Relaxed structures: SbSI

One point defect at a time was put into SbSI: S vacancy; Sb-on-S antisite; Sb vacancy. The perfect cell has 24 atoms. Its lattice was held, and the atoms relaxed.

A neutral Sb-on-S antisite in SbSI (Pnma), 24-atom cell, spin-polarized, relaxed in r2SCAN+D3(BJ) (VASP):
24
Lattice="0 -8.1612 0 8.6407 0 0 0 4.0806 10.25" pbc="T T T"
S 7.341 -1.02 0.376
Sb 6.998 -5.101 0.621
Sb 1.151 -5.101 1.154
Sb 1.057 -1.02 1.221
I 4.19 -7.202 1.872
I 4.19 -3 1.872
I 8.575 -3.048 3.257
I 8.575 1.008 3.257
Sb 5.326 -1.02 3.908
Sb 5.326 -5.101 3.963
S 2.968 -5.101 4.721
S 2.99 -1.02 4.742
S 5.644 -3.087 5.645
S 5.644 1.047 5.645
Sb 3.283 -3.077 6.451
Sb 3.283 1.036 6.451
I 0.191 -5.101 6.691
I 0.084 -1.02 6.841
I 4.377 -1.02 8.514
I 4.423 3.06 8.529
Sb 7.664 -3.118 8.921
Sb 7.664 1.078 8.921
S 1.374 -3.074 9.714
S 1.374 1.034 9.714

A neutral Sb-on-S antisite in SbSI (Pnma), 24-atom cell, spin-polarized, relaxed in rev-vdW-DF2 (VASP):
24
Lattice="0 -8.1685 0 8.5375 0 0 0 4.0843 10.2096" pbc="T T T"
S 7.228 -1.021 0.411
Sb 6.9 -5.105 0.678
Sb 1.207 -5.105 1.111
Sb 1.109 -1.021 1.195
I 4.143 -7.211 1.851
I 4.143 -3 1.851
I 8.468 -3.058 3.249
I 8.468 1.016 3.249
Sb 5.333 -1.021 3.921
Sb 5.315 -5.105 3.961
S 2.904 -5.105 4.674
S 2.932 -1.021 4.69
S 5.603 -3.084 5.669
S 5.603 1.042 5.669
Sb 3.178 -3.076 6.426
Sb 3.178 1.034 6.426
I 0.189 -5.105 6.635
I 0.085 -1.021 6.784
I 4.327 -1.021 8.517
I 4.373 3.063 8.524
Sb 7.504 -3.125 8.888
Sb 7.504 1.083 8.888
S 1.379 -3.085 9.623
S 1.379 1.042 9.623

A neutral Sb vacancy in SbSI (Pnma), 24-atom cell, relaxed in r2SCAN+D3(BJ) (VASP):
23
Lattice="0 -8.1612 0 8.6407 0 0 0 4.0806 10.25" pbc="T T T"
S 7.271 -5.131 0.463
S 7.297 -1.093 0.5
Sb 0.981 -5.099 1.253
Sb 1.032 -1.08 1.309
I 4.031 -3.078 1.705
I 4.247 -7.159 1.861
I 8.592 0.979 3.32
I 8.59 -3.133 3.354
Sb 5.212 -0.891 3.765
S 3.727 -4.569 4.596
S 2.901 -0.96 4.703
S 5.254 -3.52 5.457
S 5.807 0.865 5.522
Sb 3.042 -2.815 6.419
Sb 3.615 1.192 6.406
I 0.024 -5.149 6.901
I 0.039 -1.124 6.885
I 4.223 -0.911 8.522
I 4.413 3.056 8.568
Sb 7.634 -3.128 9.003
Sb 7.575 1.007 9.032
S 1.32 -3.126 9.796
S 1.285 0.988 9.773

A neutral Sb vacancy in SbSI (Pnma), 24-atom cell, relaxed in rev-vdW-DF2 (VASP):
23
Lattice="0 -8.1685 0 8.5375 0 0 0 4.0843 10.2096" pbc="T T T"
S 7.154 -5.128 0.494
S 7.186 -1.083 0.533
Sb 1.028 -5.101 1.226
Sb 1.086 -1.079 1.303
I 3.989 -3.085 1.677
I 4.179 -7.16 1.833
I 8.506 0.996 3.326
I 8.487 -3.123 3.355
Sb 5.216 -0.925 3.759
S 3.626 -4.604 4.583
S 2.858 -0.963 4.667
S 5.205 -3.559 5.426
S 5.771 0.869 5.523
Sb 3.517 1.19 6.333
Sb 2.975 -2.829 6.454
I 0.036 -5.142 6.846
I 0.035 -1.113 6.83
I 4.209 -0.93 8.536
I 4.34 3.081 8.559
Sb 7.474 -3.127 8.991
Sb 7.436 1.014 8.985
S 1.326 -3.116 9.718
S 1.297 1 9.689
